Computed properties of Ba2CuSe3 (Immm)

This crystal was modelled from Ba2CuO3 (Immm) by replacing O by Se.

Structure relaxed by r2SCAN in our DFT code. Relaxed separately: the hybrid HSE06 (our DFT code), PBEsol (our DFT code) and the machine-learned potential MACE-MPA-0.

Computing times, on virtual CPUs of a shared AMD EPYC server
Method | k-points | One run
r2SCAN (our DFT code) | 8×8×8 | 1.8 min on 1 CPU
PBEsol (our DFT code) | 8×8×8 | 61 s on 1 CPU
r2SCAN+D4 (VASP) | 8×8×8 | not given
mBEEF (VASP) | 8×8×8 | not given
HSE06 (our DFT code) | 7×7×7 | 58 s on 8 CPUs
HISS (our DFT code) | 7×7×7 | 47 s on 8 CPUs
MACE-MPA-0 | n/a | under 1 s on 1 CPU
PBEsol+DMFT (w2dynamics) | 8×8×8 | not given
One run is the wall time to compute the 6-atom cell from scratch, at fixed geometry with those k-points, plus any analysis of its bands, orbitals and charges, which differs between methods. DMFT's k-points and times are for primitive cells, which can have fewer atoms, and one run covers its bands and all the iterations of its loop.

HSE06 tends to make a metal's bands too wide and its moments too large, so a GGA is often nearer to measurement. The density of states is a broadened average over interpolated bands, and can be 20% or more from the value at the Fermi level itself.

The crystal is orthorhombic (Immm). Its primitive cell in extended XYZ format, in Å:
6
Lattice="-4.4981 0 0 0 5.0413 0 2.2491 -2.5207 -8.0233" pbc="T T T"
Se 0 2.521 0
Se -2.249 2.521 -5.607
Se 0 0 -2.417
Cu 0 0 0
Ba -2.249 2.521 -2.332
Ba 0 0 -5.691

At 0 K, r2SCAN finds no imaginary vibration at the zone centre.

Property | r2SCAN | HSE06 | PBEsol | MACE-MPA-0
Formation energy (eV/atom) | −1.602 | −1.543 | −1.381 | −1.367
Volume per atom (Å³) | 30.32 | 30.28 | 28.96 | 31.05
Bulk modulus (GPa) | n/a | 41 | 44 | 37
Density of states at E_F (states/eV per atom) | 0.12 | 0.10 | 0.12 | n/a
Shear modulus (GPa) | n/a | 22 | 23 | 14
Debye temperature from elasticity (K) | n/a | 217 | 219 | 175
Highest phonon at Γ (cm⁻¹) | 224 | 227 | 240 | 210

It has no band gap in r2SCAN, and the states at the Fermi level are mainly Se p and Cu d. It has none in HSE06 or HISS either. Dynamical mean-field theory (PBEsol+DMFT in w2dynamics; U = 9.4 eV and J = 0.98 eV on Cu d; a static U of 3 eV on Se p) describes the paramagnet at 600 K. Such results depend on U and J, and some true Mott insulators stay metals. The paramagnet is a Fermi liquid. It has a mass enhancement of 1.0 and no large unscreened d moment.